HfTiSb (P-62m)

HfTiSb was modelled from HfTiP (P-62m) by replacing P by Sb.

r2SCAN: meta-GGA DFT (VASP), gave the structure
PBEsol: plane-wave DFT (Quantum ESPRESSO), relaxed for itself
PET-OMAD-S: machine-learned potential, relaxed for itself

Computing times, on virtual CPUs of a shared Intel Xeon server
Method | k-points | One run
r2SCAN (VASP) | 5×5×8 | not given
r2SCAN (GPAW) | 5×5×8 | 15 min on 8 CPUs
PBEsol (Quantum ESPRESSO) | 5×5×8 | not given
TPSS (VASP) | 5×5×8 | not given
TASK (VASP) | 5×5×8 | not given
PET-OMAD-S | n/a | under 1 s on 1 CPU
PBEsol+DMFT (w2dynamics) | 8×6×6 | not given
One run is the wall time to compute the 9-atom cell from scratch, at fixed geometry with those k-points, plus any analysis of its bands, orbitals and charges, which differs between methods. DMFT's k-points and times are for primitive cells, which can have fewer atoms, and one run covers its bands and all the iterations of its loop.

The density of states is a broadened average over interpolated bands, and can be 20% or more from the value at the Fermi level itself.

Property | Method and value
Formation energy (eV/atom) | r2SCAN gives −0.545, PBEsol gives −0.544, PET-OMAD-S gives −0.570
Volume per atom (Å³) | r2SCAN gives 20.10, PBEsol gives 19.62, PET-OMAD-S gives 19.63
Bulk modulus (GPa) | PET-OMAD-S gives 123
Density of states at E_F (states/eV per atom) | r2SCAN gives 1.16, PBEsol gives 1.16

It has no band gap in r2SCAN, and the states at the Fermi level are mainly Ti d. Dynamical mean-field theory (PBEsol+DMFT in w2dynamics; U = 3.7 eV and J = 0.57 eV on Ti d; a static U of 2 eV on Sb p) describes the paramagnet at 600 K. Such results depend on U and J, and some true Mott insulators stay metals. The paramagnet is a Fermi liquid. It has a mass enhancement of 1.2 and no large unscreened d moment.

At 0 K, PET-OMAD-S finds no imaginary vibration in a supercell of 18 atoms.

data_HfTiSb
_symmetry_space_group_name_H-M 'P-62m'
_symmetry_Int_Tables_number 189
_cell_length_a 7.302
_cell_length_b 7.302
_cell_length_c 3.918
_cell_angle_alpha 90
_cell_angle_beta 90
_cell_angle_gamma 120
loop_
_atom_site_label
_atom_site_fract_x
_atom_site_fract_y
_atom_site_fract_z
Sb1 0 0 0
Sb2 0.3333 0.6667 0.5
Ti1 0 0.7484 0.5
Hf1 0 0.4074 0